Relaxed structures from a DFT study of interstitial O in CdS (F-43m)

They can include metastable forms and reference structures, such as a clean host or a free molecule. Learned potentials proposed many of the starting structures, and made any amorphous part.

A periodic cell (Cd27OS27, charge -2), relaxed in r2SCAN:
55
Lattice="-8.8163 0 8.8163 0 8.8163 8.8163 -8.8163 8.8163 0" pbc="T T T"
Cd -2.929 2.93 0.041
Cd -5.894 5.893 0.041
Cd -2.928 0.046 2.932
Cd -0.041 2.932 2.934
Cd -8.775 5.891 2.926
Cd -5.89 8.781 2.927
S -4.408 4.402 4.41
S -7.356 7.354 4.426
S -10.271 10.269 4.432
Cd -5.888 0.051 5.89
Cd -8.78 2.935 5.886
Cd -5.885 5.888 5.886
Cd -0.042 5.892 5.895
Cd -2.925 8.782 5.889
Cd -11.747 11.751 5.888
Cd -8.823 8.81 5.965
S -10.355 7.266 7.277
S -7.289 10.329 7.293
S -7.359 4.423 7.359
S -4.423 7.355 7.359
S -13.204 10.271 7.366
S -10.27 13.199 7.365
Cd -8.815 0.006 8.817
Cd -5.887 2.934 8.779
Cd -2.922 5.893 8.777
Cd -8.814 5.972 8.821
Cd -11.666 8.812 8.811
Cd -5.965 8.809 8.826
Cd -8.815 11.667 8.817
S -13.215 13.223 10.098
S -10.273 4.421 10.276
S -13.207 7.354 10.276
S -16.166 10.281 10.285
S -10.338 10.331 10.343
S -4.427 10.269 10.275
S -7.36 13.2 10.274
S -10.279 16.166 10.284
S -7.268 7.261 10.368
Cd -11.747 5.888 11.748
Cd -8.808 8.811 11.669
Cd -5.887 11.75 11.747
Cd -11.951 11.947 11.947
Cd -14.5 14.501 11.955
S -10.274 7.354 13.209
S -13.225 10.095 13.225
S -7.362 10.272 13.208
S -16.354 13.219 13.239
O -13.231 13.222 13.229
S -10.101 13.223 13.217
S -13.223 16.353 13.23
Cd -14.507 11.943 14.509
Cd -11.955 14.5 14.503
S -10.28 10.28 16.168
S -16.167 16.166 16.169
S -13.234 13.22 16.357

A periodic cell (Cd27OS27), relaxed in r2SCAN:
55
Lattice="-8.8163 0 8.8163 0 8.8163 8.8163 -8.8163 8.8163 0" pbc="T T T"
Cd -2.986 2.969 0.028
Cd -5.901 2.975 2.968
Cd -2.934 5.882 2.975
Cd -5.893 8.798 2.974
Cd -8.849 11.737 2.98
S -4.41 4.405 4.441
S -7.359 7.313 4.436
S -10.311 10.258 4.439
Cd -8.856 2.926 5.935
Cd -11.648 5.782 5.89
Cd -5.896 5.859 5.918
Cd -8.82 8.805 5.896
Cd -2.937 8.792 5.909
Cd -11.741 11.776 5.901
Cd -6.142 0.224 6.175
S -7.332 10.267 7.344
S -10.234 13.214 7.336
S -7.359 4.372 7.385
S -10.274 7.31 7.361
S -4.405 7.312 7.374
S -13.172 10.266 7.385
Cd -14.702 5.912 8.82
Cd -8.828 5.861 8.846
Cd -5.873 8.809 8.819
Cd -14.734 11.667 8.812
Cd -8.808 11.733 8.821
Cd -11.739 14.643 8.805
Cd -11.73 8.773 8.855
Cd -8.953 17.623 8.949
S -13.159 13.054 10.197
S -10.299 4.393 10.317
S -13.225 7.335 10.319
S -7.322 7.308 10.282
S -10.224 10.214 10.292
S -16.199 10.251 10.331
S -4.451 10.299 10.308
S -7.344 13.216 10.275
S -10.372 16.104 10.373
Cd -5.923 5.649 11.55
Cd -8.758 8.771 11.798
Cd -3.007 8.851 11.787
Cd -11.722 11.66 11.752
Cd -8.803 14.666 11.76
S -13.077 15.791 12.979
S -13.218 10.251 13.249
S -7.391 10.338 13.242
S -10.25 13.138 13.195
S -16.153 13.187 13.215
S -10.269 7.335 13.253
O -14.424 16.151 13.812
Cd -14.675 11.756 14.702
Cd -17.559 14.714 14.684
S -10.332 10.28 16.221
S -13.235 13.247 16.168
S -16.302 16.177 16.321

A periodic cell (Cd27OS27, charge +2), relaxed in r2SCAN:
55
Lattice="-8.8163 0 8.8163 0 8.8163 8.8163 -8.8163 8.8163 0" pbc="T T T"
Cd -0.258 0.283 0.203
Cd -2.752 0.278 2.7
Cd -5.894 3.044 2.911
Cd -2.91 5.828 2.934
Cd -8.857 11.63 2.917
Cd -8.783 5.894 2.976
Cd -5.835 8.749 2.965
S -4.389 4.385 4.424
S -7.327 7.327 4.431
S -10.32 10.213 4.491
Cd -0.079 5.742 5.773
Cd -2.975 8.749 5.832
Cd -5.899 11.676 5.85
Cd -5.822 0.6 5.895
Cd -8.849 3.034 5.875
Cd -5.876 5.847 5.885
Cd -8.787 8.752 5.925
Cd -11.707 11.841 5.917
Cd -11.696 5.806 6.009
S -4.414 7.32 7.342
S -7.343 4.39 7.373
S -10.268 7.316 7.399
S -7.36 10.257 7.361
S -10.235 13.241 7.414
S -13.089 10.39 7.493
Cd -2.97 5.88 8.791
Cd -5.92 8.754 8.781
Cd -8.79 11.724 8.848
Cd -2.979 11.713 8.791
Cd -5.861 3.016 8.868
Cd -14.575 5.811 8.858
Cd -8.83 5.829 8.862
Cd -11.689 8.786 8.893
S -10.302 4.299 10.282
S -13.183 7.309 10.302
S -7.353 7.312 10.304
S -16.097 10.214 10.267
S -10.248 10.278 10.329
S -4.503 10.265 10.276
S -13.165 13.231 10.331
S -7.365 13.281 10.254
S -10.294 16.144 10.293
Cd -5.987 5.737 11.671
Cd -8.814 8.777 11.765
Cd -11.729 11.727 11.785
S -10.272 7.305 13.219
S -13.212 10.25 13.207
S -7.422 10.393 13.155
S -16.222 13.062 13.168
S -10.313 13.274 13.21
S -13.614 15.982 13.654
O -14.909 15.197 14.46
S -15.728 15.98 15.751
S -10.311 10.263 16.078
S -13.242 13.119 16.146

A periodic cell (Cd27OS27, charge -1, atomic moments summing to 0.8 μB), relaxed in r2SCAN:
55
Lattice="-8.8163 0 8.8163 0 8.8163 8.8163 -8.8163 8.8163 0" pbc="T T T"
Cd -2.927 2.934 0.023
Cd -5.906 5.893 0.028
Cd -2.925 0.067 2.928
Cd -0.021 2.935 2.931
Cd -8.793 5.893 2.914
Cd -5.9 8.752 2.919
S -4.408 4.401 4.41
S -7.367 7.335 4.429
S -10.263 10.285 4.43
Cd -5.892 0.068 5.893
Cd -8.797 2.936 5.89
Cd -5.884 5.878 5.884
Cd -0.025 5.893 5.908
Cd -8.82 8.815 5.944
Cd -2.917 8.753 5.9
Cd -11.752 11.753 5.885
S -10.344 7.289 7.29
S -7.289 10.337 7.293
S -7.361 4.417 7.363
S -4.426 7.335 7.369
S -13.206 10.284 7.372
S -10.274 13.204 7.36
Cd -8.816 0.011 8.818
Cd -5.89 2.936 8.797
Cd -2.91 5.894 8.792
Cd -8.816 5.963 8.82
Cd -11.689 8.815 8.813
Cd -5.943 8.814 8.823
Cd -8.815 11.698 8.818
S -13.207 13.223 10.158
S -10.27 4.416 10.275
S -13.205 7.336 10.268
S -16.16 10.276 10.292
S -10.341 10.338 10.345
S -4.425 10.284 10.268
S -7.357 13.205 10.279
S -10.284 16.176 10.288
S -7.284 7.286 10.352
Cd -8.812 8.815 11.691
Cd -11.749 5.878 11.75
Cd -5.883 11.752 11.752
Cd -11.92 11.873 11.918
Cd -14.526 14.569 11.925
S -10.264 7.335 13.209
S -13.225 10.08 13.227
S -7.369 10.285 13.209
S -16.291 13.221 13.246
O -13.229 13.174 13.225
S -10.16 13.222 13.21
S -13.224 16.349 13.227
Cd -14.531 11.873 14.535
Cd -11.927 14.568 14.527
S -10.287 10.275 16.162
S -16.163 16.176 16.167
S -13.24 13.222 16.297

A periodic cell (Cd27OS27, charge +1, atomic moments summing to 0.7 μB), relaxed in r2SCAN:
55
Lattice="-8.8163 0 8.8163 0 8.8163 8.8163 -8.8163 8.8163 0" pbc="T T T"
Cd -2.959 2.96 0.017
Cd -5.872 5.88 0.033
Cd -8.857 8.818 0.096
Cd -2.87 0.134 2.756
Cd -8.759 5.838 2.947
Cd -5.895 2.97 2.969
Cd -2.948 5.87 2.987
Cd -5.886 8.798 2.979
Cd -8.87 11.72 2.983
S -4.424 4.393 4.441
S -7.347 7.309 4.437
S -10.342 10.234 4.443
Cd -2.967 2.943 5.896
Cd -5.888 5.859 5.918
Cd -8.825 8.783 5.878
Cd -2.929 8.806 5.925
Cd -5.876 11.711 5.89
Cd -8.842 14.697 5.918
Cd -8.812 2.923 5.958
Cd -11.588 5.658 5.987
Cd -6.184 0.227 6.167
S -7.371 10.254 7.339
S -7.34 4.387 7.413
S -10.309 7.326 7.356
S -4.404 7.315 7.373
S -13.216 10.265 7.392
S -10.294 13.183 7.362
Cd -8.854 5.866 8.84
Cd -5.888 8.804 8.783
Cd -8.825 11.724 8.823
Cd -11.749 14.672 8.81
Cd -11.778 8.771 8.863
Cd -14.692 11.735 8.872
S -10.304 4.39 10.326
S -13.237 7.316 10.332
S -7.376 7.365 10.284
S -10.284 10.238 10.286
S -16.172 10.275 10.345
S -4.476 10.309 10.265
S -13.186 13.186 10.331
S -7.343 13.186 10.267
S -10.284 16.093 10.325
Cd -6.15 5.633 11.556
Cd -8.845 8.804 11.804
Cd -11.734 11.677 11.792
S -12.859 15.843 12.962
S -7.388 10.312 13.225
S -10.207 13.128 13.201
S -10.293 7.327 13.264
S -13.218 10.244 13.26
S -16.211 13.17 13.283
O -14.23 16.2 13.633
S -10.295 10.269 16.225
S -13.257 13.208 16.17
S -16.248 16.13 16.276

A periodic cell (Cd27OS27, charge +1, atomic moments summing to 0.7 μB), relaxed in r2SCAN:
55
Lattice="-8.8163 0 8.8163 0 8.8163 8.8163 -8.8163 8.8163 0" pbc="T T T"
Cd -0.027 0.032 0.007
Cd -5.883 8.842 2.963
S -4.46 4.465 4.35
S -7.338 7.32 4.399
O -10.287 11.336 4.408
S -10.34 9.762 4.46
Cd -5.874 0.029 5.867
Cd -5.9 5.879 5.899
Cd -2.947 8.815 5.88
Cd -3.099 3.292 6.046
Cd -8.627 8.664 6.091
S -13.17 10.309 7.298
S -7.337 4.372 7.362
S -10.309 7.302 7.376
S -4.407 7.329 7.353
S -7.318 10.319 7.386
S -10.217 13.284 7.405
Cd -14.705 5.921 8.822
Cd -8.8 5.866 8.812
Cd -11.745 8.841 8.817
Cd -5.88 8.796 8.818
Cd -14.697 11.698 8.821
Cd -11.769 14.698 8.844
Cd -8.81 11.76 8.87
S -10.354 4.452 10.247
S -7.345 7.325 10.291
S -13.247 7.397 10.277
S -16.216 10.3 10.343
S -10.28 10.276 10.297
S -4.449 10.32 10.261
S -13.237 13.19 10.277
S -7.339 13.248 10.289
S -10.272 16.142 10.286
Cd -8.668 3.254 11.605
Cd -3.159 8.662 11.566
Cd -11.774 5.952 11.74
Cd -14.683 14.682 11.745
Cd -8.815 8.809 11.756
Cd -11.758 11.753 11.754
Cd -5.926 11.761 11.76
Cd -8.829 14.669 11.77
S -10.288 7.348 13.23
S -13.222 10.284 13.235
S -7.355 10.277 13.225
S -10.289 13.201 13.232
S -16.127 13.269 13.291
S -13.249 16.12 13.253
Cd -8.796 5.959 14.715
Cd -14.657 11.761 14.703
Cd -8.819 11.75 14.699
Cd -11.755 14.658 14.698
S -10.299 10.281 16.161
S -13.245 13.242 16.186
S -16.151 16.224 16.189
Cd -11.768 11.758 17.596

A periodic cell (Cd27OS27, charge +1, atomic moments summing to 0.7 μB), relaxed in r2SCAN:
55
Lattice="-8.8163 0 8.8163 0 8.8163 8.8163 -8.8163 8.8163 0" pbc="T T T"
Cd -2.972 5.925 2.99
Cd -8.818 11.756 2.999
S -7.394 7.402 4.344
S -4.394 4.356 4.385
S -10.29 10.253 4.413
Cd -5.732 6.058 5.603
Cd -8.81 8.842 5.896
Cd -2.944 8.857 5.915
Cd -11.706 11.772 5.865
O -7.369 4.566 6.345
S -10.3 7.336 7.323
S -4.449 7.328 7.33
S -13.177 10.248 7.293
S -7.352 10.298 7.348
S -10.279 13.23 7.346
S -7.568 4.194 7.852
Cd -8.804 0.035 8.789
Cd -14.699 5.905 8.832
Cd -2.93 5.898 8.782
Cd -11.737 8.818 8.817
Cd -5.909 8.829 8.801
Cd -8.819 11.772 8.816
Cd -9.077 6.021 9.041
Cd -14.478 11.551 8.951
S -4.413 10.265 10.248
S -10.307 16.206 10.229
S -7.352 7.337 10.29
S -13.221 7.363 10.292
S -16.184 10.288 10.313
S -10.285 10.289 10.287
S -7.356 13.237 10.282
S -13.223 13.261 10.272
S -10.37 4.364 10.397
Cd -8.828 8.815 11.748
Cd -2.949 8.837 11.737
Cd -14.68 8.857 11.749
Cd -11.783 11.768 11.729
Cd -5.872 11.766 11.693
Cd -8.833 14.753 11.683
Cd -5.896 5.874 11.771
S -10.352 13.314 13.143
S -13.217 10.303 13.236
S -7.303 10.259 13.182
S -16.168 13.233 13.245
S -13.234 16.168 13.194
S -10.296 7.375 13.255
Cd -9.003 11.642 14.358
Cd -8.82 5.903 14.703
Cd -14.693 11.774 14.699
Cd -11.814 14.717 14.69
Cd -14.696 17.611 14.687
S -10.252 10.357 16.145
S -13.24 13.239 16.174
S -16.16 16.172 16.169
Cd -11.779 11.783 17.627

A periodic cell (Cd27OS27), relaxed in r2SCAN:
55
Lattice="-8.8163 0 8.8163 0 8.8163 8.8163 -8.8163 8.8163 0" pbc="T T T"
Cd -2.922 0.025 2.925
Cd -5.85 2.957 2.904
Cd -0.035 2.996 2.961
Cd -6.018 8.843 3.074
S -4.381 4.444 4.355
S -10.31 10.319 4.421
S -7.441 7.326 4.497
Cd -5.842 5.883 5.848
Cd -2.943 3.02 5.871
Cd -14.641 8.811 5.886
Cd -8.889 8.87 5.929
Cd -5.905 11.795 5.91
S -10.143 6.996 7.152
S -7.264 4.327 7.28
S -4.407 7.358 7.339
S -13.243 10.362 7.326
S -7.366 10.301 7.362
S -10.278 13.268 7.351
O -11.375 7.304 8.16
Cd -8.809 0.031 8.824
Cd -11.73 2.99 8.79
Cd -8.659 5.769 8.8
Cd -2.951 5.903 8.826
Cd -14.596 5.962 8.784
Cd -5.868 8.843 8.804
Cd -8.793 11.831 8.814
Cd -14.703 11.758 8.861
Cd -12.008 9.113 9.105
S -7.276 13.263 10.242
S -10.27 4.452 10.267
S -7.328 7.344 10.262
S -16.197 10.316 10.329
S -10.224 10.339 10.309
S -4.374 10.3 10.252
S -13.229 13.236 10.3
S -10.272 16.168 10.285
S -13.359 7.421 10.432
Cd -11.737 5.96 11.697
Cd -8.79 8.811 11.742
Cd -11.795 11.726 11.74
Cd -8.778 14.689 11.708
Cd -5.889 5.903 11.764
S -10.2 13.105 13.11
S -10.282 7.384 13.22
S -7.275 10.249 13.184
S -16.172 13.254 13.24
S -13.192 16.155 13.203
S -13.264 10.308 13.253
Cd -11.752 14.528 14.473
Cd -8.813 5.938 14.699
Cd -11.764 8.853 14.69
Cd -8.764 11.696 14.652
S -13.199 13.249 16.129
S -10.269 10.298 16.152
S -16.143 16.196 16.167

A periodic cell (Cd27OS27), relaxed in r2SCAN:
55
Lattice="-8.8163 0 8.8163 0 8.8163 8.8163 -8.8163 8.8163 0" pbc="T T T"
Cd -8.817 8.801 0.024
Cd -8.836 5.87 2.985
Cd -2.934 5.87 2.952
Cd -11.748 8.798 2.991
S -7.252 7.327 4.312
S -4.409 4.396 4.41
S -10.286 10.351 4.351
Cd -8.638 8.958 5.644
Cd -5.899 0.002 5.899
Cd -8.823 2.92 5.901
Cd -2.909 2.968 5.869
Cd -5.861 5.899 5.868
Cd -5.917 11.679 5.872
O -10.058 7.391 6.1
S -7.339 4.415 7.328
S -13.213 10.3 7.319
S -4.394 7.34 7.352
S -7.37 10.227 7.371
S -10.269 13.227 7.357
S -10.568 7.018 7.639
Cd -5.862 2.958 8.783
Cd -5.86 8.794 8.834
Cd -11.793 8.881 8.843
Cd -2.96 11.723 8.834
Cd -8.815 11.758 8.823
Cd -5.886 14.647 8.807
Cd -11.747 14.697 8.826
Cd -8.748 5.799 8.909
S -10.307 4.367 10.304
S -13.201 7.296 10.25
S -7.324 7.332 10.313
S -4.412 10.248 10.319
S -16.132 10.286 10.257
S -10.274 10.282 10.295
S -13.219 13.213 10.285
S -7.362 13.207 10.305
S -10.286 16.146 10.314
Cd -8.78 2.955 11.718
Cd -14.637 8.798 11.673
Cd -11.764 11.733 11.746
Cd -8.812 8.812 11.755
Cd -5.882 11.75 11.759
Cd -14.684 14.674 11.765
S -10.277 7.335 13.225
S -13.229 10.254 13.209
S -7.353 10.275 13.236
S -16.152 13.2 13.233
S -10.289 13.163 13.221
S -13.263 16.153 13.245
Cd -11.887 14.545 14.593
Cd -11.748 8.818 14.687
Cd -17.619 14.693 14.689
S -10.287 10.26 16.183
S -13.291 13.113 16.171
S -16.163 16.144 16.181

A periodic cell (Cd27OS27, charge -1, atomic moments summing to 0.8 μB), relaxed in r2SCAN:
55
Lattice="-8.8163 0 8.8163 0 8.8163 8.8163 -8.8163 8.8163 0" pbc="T T T"
Cd -3.036 5.908 2.949
Cd -11.781 8.789 3.001
S -4.427 4.364 4.4
S -7.364 7.381 4.379
S -10.265 10.3 4.371
Cd -5.877 5.908 5.796
Cd -11.77 5.918 5.872
Cd -0.036 5.92 5.948
Cd -14.639 8.791 5.859
Cd -8.899 8.788 5.887
Cd -11.773 11.701 5.87
Cd -5.895 11.722 5.943
S -7.342 4.387 7.132
S -4.403 7.321 7.32
S -10.298 13.183 7.341
S -10.24 7.24 7.403
S -7.37 10.216 7.362
S -13.272 10.302 7.378
Cd -11.758 8.788 8.741
Cd -2.875 5.917 8.791
Cd -5.887 8.756 8.808
Cd -8.827 11.729 8.812
Cd -3.033 11.717 8.81
Cd -5.899 14.709 8.817
Cd -5.962 3.122 8.884
Cd -8.723 5.611 8.924
O -7.36 4.316 10.285
S -10.513 4.386 10.303
S -7.363 7.327 10.278
S -13.265 7.383 10.277
S -10.278 10.215 10.267
S -4.443 10.212 10.294
S -16.182 10.257 10.277
S -13.028 13.213 10.259
S -7.359 13.206 10.28
S -10.271 16.201 10.285
Cd -14.823 14.436 11.636
Cd -8.763 3.118 11.684
Cd -11.693 11.722 11.746
Cd -5.896 11.725 11.744
Cd -8.822 14.709 11.742
Cd -8.835 8.756 11.751
Cd -14.702 8.867 11.756
S -10.325 7.321 13.234
S -7.348 10.212 13.196
S -13.229 10.31 13.227
S -10.29 13.233 13.212
S -13.298 16.062 13.159
S -16.2 13.213 13.431
Cd -8.831 11.716 14.61
Cd -11.778 8.829 14.68
S -10.32 10.304 16.139
S -13.248 13.233 16.165
S -16.171 16.201 16.184
Cd -8.847 8.868 17.609

A periodic cell (Cd27OS27), relaxed in r2SCAN:
55
Lattice="-8.8163 0 8.8163 0 8.8163 8.8163 -8.8163 8.8163 0" pbc="T T T"
Cd -5.879 5.882 0.001
O -10.172 11.448 4.321
S -4.459 4.443 4.377
S -7.332 7.328 4.383
S -10.644 9.935 4.772
Cd -8.808 2.946 5.873
Cd -5.9 5.893 5.892
Cd -8.769 8.708 5.928
Cd -14.662 8.851 5.892
Cd -5.88 11.742 5.875
Cd -3.048 3.156 5.993
S -4.406 7.342 7.346
S -7.348 10.256 7.332
S -7.356 4.411 7.359
S -10.328 7.309 7.367
S -13.27 10.339 7.401
S -10.25 13.26 7.403
Cd -8.809 0.016 8.801
Cd -8.812 5.914 8.804
Cd -2.952 5.892 8.838
Cd -11.766 8.848 8.79
Cd -5.876 8.817 8.81
Cd -8.807 11.723 8.814
Cd -2.938 11.745 8.815
Cd -5.928 2.95 8.871
S -10.319 4.469 10.222
S -13.229 7.363 10.271
S -7.342 7.354 10.286
S -16.207 10.292 10.337
S -10.286 10.275 10.285
S -4.396 10.257 10.284
S -13.232 13.23 10.3
S -7.335 13.194 10.273
S -10.256 16.143 10.272
Cd -8.698 3.175 11.643
Cd -11.762 5.901 11.746
Cd -5.877 11.726 11.747
Cd -11.748 11.762 11.744
Cd -8.801 14.665 11.741
Cd -11.799 17.533 11.704
Cd -5.861 5.917 11.757
Cd -14.676 8.83 11.752
Cd -8.818 8.82 11.755
S -10.283 7.342 13.225
S -13.215 10.287 13.223
S -7.344 10.273 13.228
S -10.282 13.214 13.222
S -16.097 13.29 13.261
S -13.234 16.13 13.268
Cd -8.809 5.902 14.704
Cd -11.752 8.819 14.688
Cd -11.771 14.647 14.714
S -10.283 10.284 16.155
S -13.241 13.192 16.179
S -16.146 16.18 16.17

A periodic cell (Cd64OS64, charge -2), relaxed in r2SCAN:
129
Lattice="-11.755 0 11.755 0 11.755 11.755 -11.755 11.755 0" pbc="T T T"
Cd -5.86 5.859 0.049
Cd -8.84 8.839 0.049
Cd -2.942 0.001 2.942
S -4.405 4.404 4.406
S -7.348 7.344 4.405
S -10.288 10.287 4.406
S -13.224 13.225 4.401
Cd -5.859 0.052 5.86
Cd -5.877 5.877 5.876
Cd -0.051 5.859 5.861
Cd -14.646 8.838 5.855
Cd -8.818 8.819 5.876
Cd -11.76 11.761 5.881
Cd -8.838 14.648 5.856
Cd -14.69 14.691 5.882
S -7.347 4.404 7.348
S -10.289 7.345 7.347
S -4.405 7.344 7.349
S -7.347 10.287 7.347
S -13.21 10.31 7.357
S -16.136 13.239 7.36
S -10.312 13.208 7.358
S -13.24 16.134 7.361
Cd -8.836 0.054 8.836
Cd -14.647 5.861 8.834
Cd -8.818 5.878 8.818
Cd -11.768 8.821 8.819
Cd -5.877 8.819 8.818
Cd -0.051 8.839 8.84
Cd -8.819 11.771 8.819
Cd -5.857 14.648 8.836
Cd -17.629 14.683 8.821
Cd -14.68 17.63 8.821
Cd -14.741 11.708 8.855
Cd -11.715 14.733 8.858
S -16.253 10.192 10.197
S -10.204 16.24 10.205
S -10.289 4.405 10.29
S -7.346 7.345 10.29
S -13.21 7.357 10.311
S -10.286 10.285 10.287
S -4.406 10.287 10.289
S -19.09 13.24 10.314
S -13.227 13.216 10.278
S -7.358 13.208 10.312
S -16.161 16.16 10.289
S -13.24 19.088 10.316
Cd -14.738 8.857 11.712
Cd -17.595 11.709 11.708
Cd -8.858 14.733 11.716
Cd -11.713 17.591 11.713
Cd -11.753 0.001 11.753
Cd -14.698 2.946 11.752
Cd -11.76 5.884 11.759
Cd -8.819 8.821 11.769
Cd -11.762 11.759 11.763
Cd -5.881 11.762 11.76
Cd -20.568 14.693 11.76
Cd -14.688 14.684 11.761
Cd -17.629 17.63 11.77
Cd -14.69 20.569 11.761
S -13.225 4.401 13.225
S -16.138 7.357 13.24
S -10.311 7.358 13.21
S -19.092 10.31 13.24
S -13.223 10.271 13.226
S -7.357 10.31 13.21
S -22.049 13.226 13.226
S -16.172 13.217 13.223
S -10.276 13.215 13.229
S -4.4 13.225 13.224
S -19.09 16.135 13.211
S -7.36 16.134 13.24
S -13.224 16.164 13.226
S -16.135 19.089 13.211
S -10.314 19.088 13.24
S -13.225 22.048 13.225
Cd -8.835 5.861 14.646
Cd -5.855 8.839 14.646
Cd -11.752 2.946 14.698
Cd -14.691 5.883 14.69
Cd -17.631 8.821 14.681
Cd -11.711 8.856 14.741
Cd -8.854 11.708 14.743
Cd -20.569 11.762 14.689
Cd -14.687 11.76 14.688
Cd -17.591 14.735 14.735
Cd -11.761 14.684 14.689
Cd -5.882 14.691 14.69
Cd -14.736 17.591 14.736
Cd -8.821 17.63 14.679
Cd -11.761 20.569 14.689
S -19.098 19.101 15.943
S -13.24 7.357 16.139
S -19.091 13.208 16.137
S -7.359 13.239 16.138
S -13.21 19.089 16.136
S -16.163 10.285 16.163
S -13.221 13.217 16.173
S -22.048 16.158 16.157
S -16.245 16.242 16.246
S -10.288 16.16 16.162
S -16.156 22.05 16.156
S -10.194 10.191 16.258
Cd -14.682 8.821 17.631
Cd -11.709 11.709 17.596
Cd -17.63 11.771 17.63
Cd -14.735 14.735 17.59
Cd -8.82 14.683 17.629
Cd -11.77 17.63 17.629
Cd -17.835 17.833 17.832
Cd -20.374 20.372 17.835
S -13.241 10.31 19.093
S -16.137 13.208 19.091
S -10.313 13.24 19.091
S -19.103 15.942 19.102
S -13.211 16.136 19.09
S -22.265 19.099 19.109
O -19.106 19.103 19.104
S -15.945 19.101 19.097
S -19.102 22.263 19.104
Cd -20.376 17.831 20.375
Cd -17.836 20.371 20.373
Cd -14.69 11.762 20.569
Cd -11.761 14.693 20.568
S -13.226 13.226 22.049
S -16.157 16.157 22.047
S -22.049 22.05 22.049
S -19.108 19.099 22.264

A periodic cell (Cd64OS64), relaxed in r2SCAN:
129
Lattice="-11.755 0 11.755 0 11.755 11.755 -11.755 11.755 0" pbc="T T T"
Cd -5.902 2.964 2.942
Cd -8.824 5.899 2.927
Cd -2.957 5.89 2.944
Cd -5.879 8.824 2.944
Cd -8.835 11.753 2.944
Cd -0.042 2.93 2.955
S -4.423 4.415 4.414
S -7.351 7.353 4.409
S -10.3 10.278 4.411
S -13.259 13.209 4.422
Cd -2.961 2.943 5.883
Cd -8.837 2.99 5.885
Cd -5.88 5.897 5.884
Cd -0.028 5.857 5.878
Cd -8.825 8.816 5.881
Cd -11.768 11.752 5.88
Cd -5.881 11.751 5.879
Cd -8.823 14.686 5.878
S -10.296 7.341 7.349
S -13.238 10.274 7.344
S -7.352 10.28 7.348
S -10.293 13.214 7.347
S -7.351 4.428 7.356
S -4.405 7.354 7.352
S -16.187 13.222 7.351
S -13.242 16.149 7.353
Cd -5.87 2.971 8.81
Cd -8.837 5.879 8.831
Cd -2.924 5.899 8.823
Cd -17.528 8.728 8.809
Cd -11.764 8.815 8.816
Cd -5.886 8.814 8.821
Cd -2.937 11.748 8.819
Cd -14.7 11.757 8.807
Cd -8.821 11.751 8.818
Cd -11.75 14.699 8.816
Cd -5.879 14.687 8.814
Cd -9.081 0.239 9.089
S -10.301 4.401 10.299
S -13.229 7.337 10.288
S -7.357 7.341 10.291
S -16.158 10.273 10.277
S -10.29 10.276 10.286
S -4.412 10.28 10.286
S -19.064 13.247 10.316
S -13.224 13.219 10.274
S -7.35 13.219 10.284
S -16.148 16.168 10.281
S -10.274 16.177 10.265
S -13.188 19.125 10.252
Cd -5.889 5.862 11.748
Cd -2.935 8.791 11.727
Cd -20.584 8.862 11.736
Cd -11.755 11.758 11.749
Cd -14.684 14.694 11.75
Cd -8.821 14.705 11.741
Cd -11.747 17.651 11.735
Cd -8.846 2.919 11.764
Cd -11.774 5.869 11.765
Cd -14.692 8.814 11.758
Cd -8.827 8.809 11.762
Cd -17.616 11.729 11.769
Cd -5.883 11.75 11.753
Cd -2.988 14.707 11.78
Cd -0.148 11.776 11.878
S -13.249 4.407 13.236
S -10.3 7.334 13.224
S -16.174 7.353 13.222
S -19.106 10.291 13.233
S -13.225 10.285 13.216
S -7.349 10.275 13.225
S -22.074 13.224 13.246
S -16.141 13.206 13.216
S -10.282 13.226 13.212
S -4.442 13.222 13.248
S -19.092 16.11 13.193
S -13.204 16.162 13.204
S -7.361 16.177 13.216
S -16.156 19.077 13.201
S -10.282 19.116 13.21
S -13.319 22.01 13.297
Cd -8.857 5.784 14.623
Cd -11.77 8.817 14.685
Cd -5.872 8.792 14.665
Cd -14.677 11.755 14.706
Cd -8.813 11.76 14.679
Cd -17.633 14.661 14.68
Cd -11.753 14.693 14.689
Cd -14.691 17.614 14.677
Cd -11.758 20.562 14.689
Cd -3.016 11.744 14.75
S -19.053 18.946 16.034
S -10.273 10.27 16.142
S -16.136 16.107 16.135
S -10.295 16.183 16.147
S -13.23 19.087 16.149
S -13.231 7.347 16.164
S -16.159 10.286 16.166
S -19.11 13.213 16.164
S -13.181 13.194 16.167
S -7.389 13.258 16.163
S -22.065 16.139 16.165
S -16.225 22.011 16.201
Cd -8.866 8.602 17.411
Cd -14.687 8.826 17.641
Cd -5.929 11.808 17.628
Cd -14.676 14.652 17.619
Cd -17.607 17.569 17.606
Cd -11.766 17.634 17.631
Cd -14.69 20.559 17.617
Cd -11.702 11.732 17.662
S -18.947 21.693 18.832
S -13.211 10.289 19.105
S -16.162 13.213 19.103
S -10.341 13.314 19.104
S -19.101 16.151 19.095
S -13.243 16.158 19.082
S -16.11 19.018 19.061
S -22.045 19.075 19.067
O -20.295 22.044 19.651
Cd -20.555 17.653 20.55
Cd -23.427 20.618 20.544
Cd -11.82 14.729 20.597
Cd -14.68 17.598 20.59
S -19.113 19.138 22.028
S -13.27 13.241 22.067
S -16.193 16.17 22.052
S -22.186 22.079 22.194
Cd -17.663 17.662 23.503
